Computed properties of NbCr2B4 (Immm)

NbCr2B4 was built from TaCr2B4 (Immm) by replacing Ta by Nb.

VASP relaxed the cell in r2SCAN, with PBE PAW potentials (B, Cr, Nb_sv), a 520 eV cutoff, Gaussian smearing of 0.1 eV. That geometry also served for RPA@r2SCAN (VASP). A copy was also relaxed with PBEsol (VASP) and the machine-learned potential MACE-MPA-0.

Computing times, on virtual CPUs of a shared Intel Xeon server
Method | k-points | One run
r2SCAN (VASP) | 13×13×13 | not given
r2SCAN (GPAW) | 13×13×13 | 22 min on 8 CPUs
PBEsol (VASP) | 13×13×13 | not given
r2SCAN-L (VASP) | 13×13×13 | not given
RPA@r2SCAN (VASP) | n/a | not given
MACE-MPA-0 | n/a | under 1 s on 1 CPU
One run is the wall time to compute the 7-atom cell from scratch, at fixed geometry with those k-points, plus any analysis of its bands, orbitals and charges, which differs between methods. The RPA's time for a cell covers about twenty starts of its program, on the primitive cell and several k-meshes, which count as one run.

The properties listed below are for a state with no moment on Cr. The RPA's numerical error is about 5 meV per atom in a crystal with a clear gap and 15 in one without, or at times three times that, so it doesn't resolve smaller differences. Its formation energies count from magnetic elements whose own energies can be 0.1 to 0.2 eV per atom off. The density of states is a broadened average over interpolated bands, and can be 20% or more from the value at the Fermi level itself.

{"space_group": "Immm (No. 71)", "abc_angstrom": [3.007, 3.09, 13.153], "angles": [90, 90, 90], "sites": [["B", "4i", 0, 0, 0.4282], ["B", "4j", 0, 0.5, 0.1445], ["Cr", "4j", 0.5, 0, 0.1876], ["Nb", "2a", 0, 0, 0]]}

At 0 K, MACE-MPA-0 finds no imaginary vibration in a supercell of 28 atoms.

Formation energy (eV/atom): r2SCAN gives −0.492, PBEsol gives −0.620, RPA@r2SCAN gives −0.563, MACE-MPA-0 gives −0.547
Volume per atom (Å³): r2SCAN gives 8.73, PBEsol gives 8.62, MACE-MPA-0 gives 8.85
Bulk modulus (GPa): MACE-MPA-0 gives 300
Density of states at E_F (states/eV per atom): r2SCAN gives 0.64, PBEsol gives 0.67

It has no band gap in r2SCAN, and the states at the Fermi level are mainly Cr d.